Ru4Ge3Sn (R3)

This crystal was built from Ru4Ge3Si (R3; itself made from RuGe by substitution) by replacing Si by Sn.

The geometry is from PBE (GPAW, 550 eV cutoff) under symmetry constraints. Single-point runs followed with G0W0@PBEsol (VASP) and the hybrid HSE06 (VASP). Values from the machine-learned potential PET-MAD-S 1.6+D3(BJ) follow a separate relaxation.

Computing times, on virtual CPUs of a shared server
Method | k-points | One run
PBE (GPAW) | 5×5×5 | 75 s on 2 CPUs
r2SCAN (VASP) | 5×5×5 | not given
HSE06 (VASP) | 3×3×3 | not given
G0W0@PBEsol (VASP) | 2×2×2 | not given
PET-MAD-S 1.6+D3(BJ) | n/a | under 1 s on 1 CPU
One run is the wall time to compute the 8-atom cell from scratch, at fixed geometry with those k-points, plus any analysis of its bands, orbitals and charges, which differs between methods.

The G0W0@PBEsol k-mesh misses a band edge, which was reached by a step of 0.30 eV along the PBE bands. The HSE06 k-mesh misses a band edge, which was reached by a step of 0.11 eV along the PBE bands.

data_Ru4Ge3Sn
_symmetry_space_group_name_H-M 'R3'
_symmetry_Int_Tables_number 146
_cell_length_a 6.959
_cell_length_b 6.959
_cell_length_c 8.797
_cell_angle_alpha 90
_cell_angle_beta 90
_cell_angle_gamma 120
loop_
_atom_site_label
_atom_site_fract_x
_atom_site_fract_y
_atom_site_fract_z
Sn1 0 0 0.9095
Ge1 0.0586 0.6138 0.0276
Ru1 0.2533 0 0.131
Ru2 0 0 0.6146

At 0 K, PET-MAD-S 1.6+D3(BJ) finds no imaginary vibration in a supercell of 64 atoms.

Property | Method and value
Band gap (eV) | PBE gives 0.05, G0W0@PBEsol gives 0.22, HSE06 gives 0.54
Formation energy (eV/atom) | PBE gives −0.176, PET-MAD-S 1.6+D3(BJ) gives −0.207
Volume per atom (Å³) | PBE gives 15.37, PET-MAD-S 1.6+D3(BJ) gives 14.91
Bulk modulus (GPa) | PET-MAD-S 1.6+D3(BJ) gives 156